Relaxed structures: LuCuO2

Biaxial strain was applied to LuCuO2 in the (10-10) plane. Positive strain is tensile. Indices refer to the conventional cell of the ordered crystal (P63/mmc). The atoms and the rest of the lattice relaxed, so that the only stress is the imposed one.

LuCuO2 (P63/mmc), relaxed in MS0 (VASP):
{"group": "P6_3/mmc", "cell": {"a": 3.432, "c": 11.434}, "sites": [["Cu", "2c", "1/3", "2/3", 0.25], ["Lu", "2a", 0, 0, 0], ["O", "4f", "1/3", "2/3", 0.0903]]}

LuCuO2 (P63/mmc), relaxed in optB88-vdW (SIESTA):
{"group": "P6_3/mmc", "cell": {"a": 3.451, "c": 11.543}, "sites": [["Cu", "2c", "1/3", "2/3", 0.25], ["Lu", "2a", 0, 0, 0], ["O", "4f", "1/3", "2/3", 0.09]]}

LuCuO2 (P63/mmc), -0.5% biaxial strain in the (10-10) plane, relaxed in r2SCAN (our DFT code):
{"group": "Cmcm", "cell": {"a": 3.41, "b": 5.961, "c": 11.322}, "sites": [["Cu", "4c", 0, 0.3329, 0.75], ["Lu", "4a", 0, 0, 0], ["O", "8f", 0, 0.3326, 0.5903]]}

LuCuO2 (P63/mmc), -0.5% biaxial strain in the (10-10) plane, relaxed in PBEsol (our DFT code):
{"group": "Cmcm", "cell": {"a": 3.4, "b": 5.944, "c": 11.255}, "sites": [["Cu", "4c", 0, 0.3329, 0.75], ["Lu", "4a", 0, 0, 0], ["O", "8f", 0, 0.3326, 0.5901]]}

LuCuO2 (P63/mmc), -0.5% biaxial strain in the (10-10) plane, relaxed in MS0 (VASP):
{"group": "Cmcm", "cell": {"a": 3.415, "b": 5.976, "c": 11.377}, "sites": [["Cu", "4c", 0, 0.3312, 0.75], ["Lu", "4a", 0, 0, 0], ["O", "8f", 0, 0.3324, 0.59]]}

LuCuO2 (P63/mmc), -0.5% biaxial strain in the (10-10) plane, relaxed in r2SCAN+D3(BJ)-ATM (our DFT code):
{"group": "Cmcm", "cell": {"a": 3.4, "b": 5.943, "c": 11.31}, "sites": [["Cu", "4c", 0, 0.3328, 0.75], ["Lu", "4a", 0, 0, 0], ["O", "8f", 0, 0.3326, 0.5904]]}

LuCuO2 (P63/mmc), -0.5% biaxial strain in the (10-10) plane, relaxed in optB88-vdW (SIESTA):
{"group": "Cmcm", "cell": {"a": 3.434, "b": 6.002, "c": 11.487}, "sites": [["Cu", "4c", 0, 0.3331, 0.75], ["Lu", "4a", 0, 0, 0], ["O", "8f", 0, 0.3326, 0.5898]]}

LuCuO2 (P63/mmc), -1% biaxial strain in the (10-10) plane, relaxed in r2SCAN (our DFT code):
{"group": "Cmcm", "cell": {"a": 3.393, "b": 5.986, "c": 11.265}, "sites": [["Cu", "4c", 0, 0.3324, 0.75], ["Lu", "4a", 0, 0, 0], ["O", "8f", 0, 0.3319, 0.59]]}

LuCuO2 (P63/mmc), -1% biaxial strain in the (10-10) plane, relaxed in PBEsol (our DFT code):
{"group": "Cmcm", "cell": {"a": 3.383, "b": 5.97, "c": 11.199}, "sites": [["Cu", "4c", 0, 0.3324, 0.75], ["Lu", "4a", 0, 0, 0], ["O", "8f", 0, 0.3318, 0.5898]]}

LuCuO2 (P63/mmc), -1% biaxial strain in the (10-10) plane, relaxed in MS0 (VASP):
{"group": "Cmcm", "cell": {"a": 3.398, "b": 6.008, "c": 11.32}, "sites": [["Cu", "4c", 0, 0.3314, 0.75], ["Lu", "4a", 0, 0, 0], ["O", "8f", 0, 0.3315, 0.5897]]}

LuCuO2 (P63/mmc), -1% biaxial strain in the (10-10) plane, relaxed in r2SCAN+D3(BJ)-ATM (our DFT code):
{"group": "Cmcm", "cell": {"a": 3.382, "b": 5.969, "c": 11.253}, "sites": [["Cu", "4c", 0, 0.3324, 0.75], ["Lu", "4a", 0, 0, 0], ["O", "8f", 0, 0.3318, 0.5901]]}

LuCuO2 (P63/mmc), -1% biaxial strain in the (10-10) plane, relaxed in optB88-vdW (SIESTA):
{"group": "Cmcm", "cell": {"a": 3.417, "b": 6.027, "c": 11.429}, "sites": [["Cu", "4c", 0, 0.3321, 0.75], ["Lu", "4a", 0, 0, 0], ["O", "8f", 0, 0.3318, 0.5895]]}

LuCuO2 (P63/mmc), -1.5% biaxial strain in the (10-10) plane, relaxed in r2SCAN (our DFT code):
{"group": "Cmcm", "cell": {"a": 3.376, "b": 6.012, "c": 11.208}, "sites": [["Cu", "4c", 0, 0.332, 0.75], ["Lu", "4a", 0, 0, 0], ["O", "8f", 0, 0.3311, 0.5898]]}

LuCuO2 (P63/mmc), -1.5% biaxial strain in the (10-10) plane, relaxed in PBEsol (our DFT code):
{"group": "Cmcm", "cell": {"a": 3.366, "b": 5.997, "c": 11.142}, "sites": [["Cu", "4c", 0, 0.332, 0.75], ["Lu", "4a", 0, 0, 0], ["O", "8f", 0, 0.331, 0.5895]]}

LuCuO2 (P63/mmc), -1.5% biaxial strain in the (10-10) plane, relaxed in MS0 (VASP):
{"group": "Cmcm", "cell": {"a": 3.381, "b": 6.034, "c": 11.263}, "sites": [["Cu", "4c", 0, 0.331, 0.75], ["Lu", "4a", 0, 0, 0], ["O", "8f", 0, 0.3308, 0.5894]]}

LuCuO2 (P63/mmc), -1.5% biaxial strain in the (10-10) plane, relaxed in r2SCAN+D3(BJ)-ATM (our DFT code):
{"group": "Cmcm", "cell": {"a": 3.365, "b": 5.995, "c": 11.196}, "sites": [["Cu", "4c", 0, 0.3319, 0.75], ["Lu", "4a", 0, 0, 0], ["O", "8f", 0, 0.3311, 0.5899]]}

LuCuO2 (P63/mmc), -1.5% biaxial strain in the (10-10) plane, relaxed in optB88-vdW (SIESTA):
{"group": "Cmcm", "cell": {"a": 3.4, "b": 6.052, "c": 11.372}, "sites": [["Cu", "4c", 0, 0.3322, 0.75], ["Lu", "4a", 0, 0, 0], ["O", "8f", 0, 0.3311, 0.5893]]}

LuCuO2 (P63/mmc), -1.5% biaxial strain in the (10-10) plane, other dimensions held, relaxed in r2SCAN (our DFT code):
{"group": "Cmcm", "cell": {"a": 3.376, "b": 5.936, "c": 11.208}, "sites": [["Cu", "4c", 0, 0.3326, 0.75], ["Lu", "4a", 0, 0, 0], ["O", "8f", 0, 0.332, 0.5901]]}

LuCuO2 (P63/mmc), -1.5% biaxial strain in the (10-10) plane, other dimensions held, relaxed in PBEsol (our DFT code):
{"group": "Cmcm", "cell": {"a": 3.366, "b": 5.918, "c": 11.142}, "sites": [["Cu", "4c", 0, 0.3326, 0.75], ["Lu", "4a", 0, 0, 0], ["O", "8f", 0, 0.332, 0.5899]]}

LuCuO2 (P63/mmc), -1.5% biaxial strain in the (10-10) plane, other dimensions held, relaxed in MS0 (VASP):
{"group": "Cmcm", "cell": {"a": 3.381, "b": 5.945, "c": 11.263}, "sites": [["Cu", "4c", 0, 0.3327, 0.75], ["Lu", "4a", 0, 0, 0], ["O", "8f", 0, 0.332, 0.5898]]}

LuCuO2 (P63/mmc), -1.5% biaxial strain in the (10-10) plane, other dimensions held, relaxed in r2SCAN+D3(BJ)-ATM (our DFT code):
{"group": "Cmcm", "cell": {"a": 3.365, "b": 5.918, "c": 11.196}, "sites": [["Cu", "4c", 0, 0.3325, 0.75], ["Lu", "4a", 0, 0, 0], ["O", "8f", 0, 0.332, 0.5902]]}

LuCuO2 (P63/mmc), -1.5% biaxial strain in the (10-10) plane, other dimensions held, relaxed in optB88-vdW (SIESTA):
{"group": "Cmcm", "cell": {"a": 3.4, "b": 5.978, "c": 11.372}, "sites": [["Cu", "4c", 0, 0.3322, 0.75], ["Lu", "4a", 0, 0, 0], ["O", "8f", 0, 0.332, 0.5896]]}
